Relaxed structures: Sn2S3Se

Biaxial strain was applied to Sn2S3Se in the (100) plane. Positive strain is tensile. Indices refer to the conventional cell of the ordered crystal (P-1). On the hexagonal axes of the simpler crystal in which S and Se aren't told apart, (100) is of the type {0001}. The atoms and the rest of the lattice relaxed, so that the only stress is the imposed one.

Sn2S3Se (P-1), relaxed in r2SCAN+D3(BJ)-ATM:
{"group": "P-1", "cell": {"a": 6.536, "b": 7.405, "c": 7.406, "alpha": 60.02, "beta": 89.57, "gamma": 73.12}, "sites": [["S", "2i", 0.2345, 0.0044, 0.8708], ["S", "2i", 0.2347, 0.5043, 0.8715], ["S", "2i", 0.2355, 0.0043, 0.3717], ["Se", "2i", 0.2605, 0.4947, 0.3753], ["Sn", "2i", 0.0005, 0.2489, 0.0018], ["Sn", "2i", 0.0008, 0.7521, 0.5]]}

Sn2S3Se (P-1), relaxed in HSE06+D3(BJ):
{"group": "P-1", "cell": {"a": 6.271, "b": 7.322, "c": 7.324, "alpha": 60.02, "beta": 89.63, "gamma": 72.67}, "sites": [["S", "2i", 0.2437, 0.0012, 0.8725], ["S", "2i", 0.244, 0.5015, 0.8736], ["S", "2i", 0.2449, 0.0017, 0.3735], ["Se", "2i", 0.2699, 0.4917, 0.3765], ["Sn", "2i", 0.0013, 0.7519, 0.5], ["Sn", "2i", 0.0016, 0.2485, 0.0019]]}

Sn2S3Se (P-1), -0.8% biaxial strain in the (100) plane, relaxed in r2SCAN+D3(BJ):
{"group": "P-1", "cell": {"a": 6.517, "b": 7.339, "c": 7.34, "alpha": 60.01, "beta": 89.57, "gamma": 73.22}, "sites": [["S", "2i", 0.2367, 0.0035, 0.8712], ["S", "2i", 0.237, 0.5036, 0.872], ["S", "2i", 0.2377, 0.0036, 0.3722], ["Se", "2i", 0.2626, 0.494, 0.3755], ["Sn", "2i", 0.0009, 0.2488, 0.0017], ["Sn", "2i", 0.0009, 0.7519, 0.5]]}

Sn2S3Se (P-1), -0.8% biaxial strain in the (100) plane, relaxed in rVV10:
{"group": "P-1", "cell": {"a": 6.473, "b": 7.503, "c": 7.505, "alpha": 60.03, "beta": 89.5, "gamma": 72.66}, "sites": [["S", "2i", 0.2437, 0.001, 0.8721], ["S", "2i", 0.2441, 0.5009, 0.8731], ["S", "2i", 0.2445, 0.0014, 0.3731], ["Se", "2i", 0.2718, 0.4905, 0.3766], ["Sn", "2i", 0.0009, 0.2487, 0.0019], ["Sn", "2i", 0.0011, 0.752, 0.4999]]}

Sn2S3Se (P-1), -0.8% biaxial strain in the (100) plane, relaxed in r2SCAN+D3(BJ)-ATM:
{"group": "P-1", "cell": {"a": 6.565, "b": 7.345, "c": 7.346, "alpha": 60.01, "beta": 89.55, "gamma": 73.32}, "sites": [["S", "2i", 0.2348, 0.0042, 0.8709], ["S", "2i", 0.235, 0.5042, 0.8715], ["S", "2i", 0.2358, 0.0041, 0.3718], ["Se", "2i", 0.2607, 0.4947, 0.3752], ["Sn", "2i", 0.0007, 0.2489, 0.0017], ["Sn", "2i", 0.0008, 0.752, 0.5]]}

Sn2S3Se (P-1), -0.8% biaxial strain in the (100) plane, relaxed in HSE06+D3(BJ):
{"group": "P-1", "cell": {"a": 6.296, "b": 7.264, "c": 7.265, "alpha": 60.02, "beta": 89.61, "gamma": 72.88}, "sites": [["S", "2i", 0.2441, 0.0009, 0.8725], ["S", "2i", 0.2445, 0.5014, 0.8736], ["S", "2i", 0.2453, 0.0015, 0.3736], ["Se", "2i", 0.2702, 0.4915, 0.3764], ["Sn", "2i", 0.0014, 0.7517, 0.5], ["Sn", "2i", 0.0019, 0.2485, 0.0018]]}

Sn2S3Se (P-1), +0.8% biaxial strain in the (100) plane, relaxed in r2SCAN+D3(BJ):
{"group": "P-1", "cell": {"a": 6.459, "b": 7.458, "c": 7.459, "alpha": 60.01, "beta": 89.59, "gamma": 72.82}, "sites": [["S", "2i", 0.2361, 0.004, 0.8712], ["S", "2i", 0.2364, 0.5037, 0.872], ["S", "2i", 0.2372, 0.0039, 0.372], ["Se", "2i", 0.2623, 0.4941, 0.3757], ["Sn", "2i", 0.0004, 0.2489, 0.0019], ["Sn", "2i", 0.0009, 0.7523, 0.5]]}

Sn2S3Se (P-1), +0.8% biaxial strain in the (100) plane, relaxed in rVV10:
{"group": "P-1", "cell": {"a": 6.404, "b": 7.624, "c": 7.626, "alpha": 60.03, "beta": 89.55, "gamma": 72.24}, "sites": [["S", "2i", 0.2438, 0.0013, 0.8724], ["S", "2i", 0.2442, 0.5009, 0.8733], ["S", "2i", 0.2447, 0.0015, 0.3731], ["Se", "2i", 0.2723, 0.4905, 0.377], ["Sn", "2i", 0.0002, 0.2487, 0.0021], ["Sn", "2i", 0.0009, 0.7525, 0.4998]]}

Sn2S3Se (P-1), +0.8% biaxial strain in the (100) plane, relaxed in r2SCAN+D3(BJ)-ATM:
{"group": "P-1", "cell": {"a": 6.505, "b": 7.464, "c": 7.465, "alpha": 60.01, "beta": 89.58, "gamma": 72.92}, "sites": [["S", "2i", 0.2342, 0.0046, 0.8709], ["S", "2i", 0.2345, 0.5043, 0.8715], ["S", "2i", 0.2353, 0.0044, 0.3717], ["Se", "2i", 0.2604, 0.4947, 0.3754], ["Sn", "2i", 0.0002, 0.2489, 0.0019], ["Sn", "2i", 0.0008, 0.7523, 0.5]]}

Sn2S3Se (P-1), +0.8% biaxial strain in the (100) plane, relaxed in HSE06+D3(BJ):
{"group": "P-1", "cell": {"a": 6.243, "b": 7.381, "c": 7.382, "alpha": 60.02, "beta": 89.64, "gamma": 72.47}, "sites": [["S", "2i", 0.2432, 0.0016, 0.8724], ["S", "2i", 0.2436, 0.5016, 0.8735], ["S", "2i", 0.2444, 0.0019, 0.3733], ["Se", "2i", 0.2696, 0.4918, 0.3766], ["Sn", "2i", 0.0012, 0.7521, 0.5], ["Sn", "2i", 0.0013, 0.2485, 0.002]]}

Sn2S3Se (P-1), +1.6% biaxial strain in the (100) plane, relaxed in r2SCAN+D3(BJ):
{"group": "P-1", "cell": {"a": 6.429, "b": 7.517, "c": 7.518, "alpha": 60.02, "beta": 89.61, "gamma": 72.62}, "sites": [["S", "2i", 0.2358, 0.0042, 0.8712], ["S", "2i", 0.2361, 0.5037, 0.872], ["S", "2i", 0.2369, 0.0041, 0.372], ["Se", "2i", 0.2622, 0.4942, 0.3758], ["Sn", "2i", 0.0001, 0.2489, 0.002], ["Sn", "2i", 0.0009, 0.7524, 0.5]]}

Sn2S3Se (P-1), +1.6% biaxial strain in the (100) plane, relaxed in rVV10:
{"group": "P-1", "cell": {"a": 6.368, "b": 7.685, "c": 7.686, "alpha": 60.03, "beta": 89.57, "gamma": 72.02}, "sites": [["S", "2i", 0.2439, 0.0014, 0.8725], ["S", "2i", 0.2443, 0.5008, 0.8734], ["S", "2i", 0.2448, 0.0015, 0.3731], ["Se", "2i", 0.2726, 0.4905, 0.3772], ["Sn", "2i", 0.0001, 0.7513, 0.9978], ["Sn", "2i", 0.0008, 0.7527, 0.4998]]}

Sn2S3Se (P-1), +1.6% biaxial strain in the (100) plane, relaxed in r2SCAN+D3(BJ)-ATM:
{"group": "P-1", "cell": {"a": 6.473, "b": 7.523, "c": 7.524, "alpha": 60.01, "beta": 89.6, "gamma": 72.72}, "sites": [["S", "2i", 0.234, 0.0048, 0.8709], ["S", "2i", 0.2343, 0.5043, 0.8716], ["S", "2i", 0.2351, 0.0046, 0.3717], ["Se", "2i", 0.2604, 0.4948, 0.3755], ["Sn", "2i", 0, 0.7511, 0.998], ["Sn", "2i", 0.0008, 0.7525, 0.5]]}

Sn2S3Se (P-1), +1.6% biaxial strain in the (100) plane, relaxed in HSE06+D3(BJ):
{"group": "P-1", "cell": {"a": 6.216, "b": 7.439, "c": 7.441, "alpha": 60.02, "beta": 89.64, "gamma": 72.26}, "sites": [["S", "2i", 0.2428, 0.0018, 0.8724], ["S", "2i", 0.2432, 0.5017, 0.8735], ["S", "2i", 0.244, 0.0021, 0.3732], ["Se", "2i", 0.2693, 0.4919, 0.3766], ["Sn", "2i", 0.001, 0.2486, 0.0021], ["Sn", "2i", 0.0011, 0.7523, 0.5]]}

Sn2S3Se (P-1), +1.6% biaxial strain in the (100) plane, other dimensions held, relaxed in r2SCAN+D3(BJ):
{"group": "P-1", "cell": {"a": 6.499, "b": 7.517, "c": 7.518, "alpha": 60.01, "beta": 89.61, "gamma": 72.81}, "sites": [["S", "2i", 0.2332, 0.0051, 0.8708], ["S", "2i", 0.2335, 0.5046, 0.8715], ["S", "2i", 0.2343, 0.0048, 0.3716], ["Se", "2i", 0.2596, 0.4951, 0.3755], ["Sn", "2i", 0.0001, 0.751, 0.9981], ["Sn", "2i", 0.0008, 0.7525, 0.5]]}

Sn2S3Se (P-1), +1.6% biaxial strain in the (100) plane, other dimensions held, relaxed in rVV10:
{"group": "P-1", "cell": {"a": 6.451, "b": 7.685, "c": 7.686, "alpha": 60.03, "beta": 89.52, "gamma": 72.19}, "sites": [["S", "2i", 0.2407, 0.0024, 0.8719], ["S", "2i", 0.2411, 0.5018, 0.8726], ["S", "2i", 0.2416, 0.0023, 0.3725], ["Se", "2i", 0.2696, 0.4914, 0.3767], ["Sn", "2i", 0.0004, 0.7511, 0.9979], ["Sn", "2i", 0.0006, 0.7527, 0.4998]]}

Sn2S3Se (P-1), +1.6% biaxial strain in the (100) plane, other dimensions held, relaxed in r2SCAN+D3(BJ)-ATM:
{"group": "P-1", "cell": {"a": 6.547, "b": 7.523, "c": 7.524, "alpha": 60.01, "beta": 89.6, "gamma": 72.91}, "sites": [["S", "2i", 0.2313, 0.0058, 0.8704], ["S", "2i", 0.2315, 0.5052, 0.871], ["S", "2i", 0.2324, 0.0054, 0.3712], ["Se", "2i", 0.2577, 0.4958, 0.3752], ["Sn", "2i", 0.0002, 0.751, 0.9981], ["Sn", "2i", 0.0007, 0.7525, 0.5]]}

Sn2S3Se (P-1), +1.6% biaxial strain in the (100) plane, other dimensions held, relaxed in HSE06+D3(BJ):
{"group": "P-1", "cell": {"a": 6.284, "b": 7.439, "c": 7.441, "alpha": 60.02, "beta": 89.62, "gamma": 72.43}, "sites": [["S", "2i", 0.2402, 0.0026, 0.872], ["S", "2i", 0.2405, 0.5025, 0.8729], ["S", "2i", 0.2414, 0.0028, 0.3728], ["Se", "2i", 0.2669, 0.4927, 0.3763], ["Sn", "2i", 0.0007, 0.2487, 0.0021], ["Sn", "2i", 0.001, 0.7523, 0.5]]}
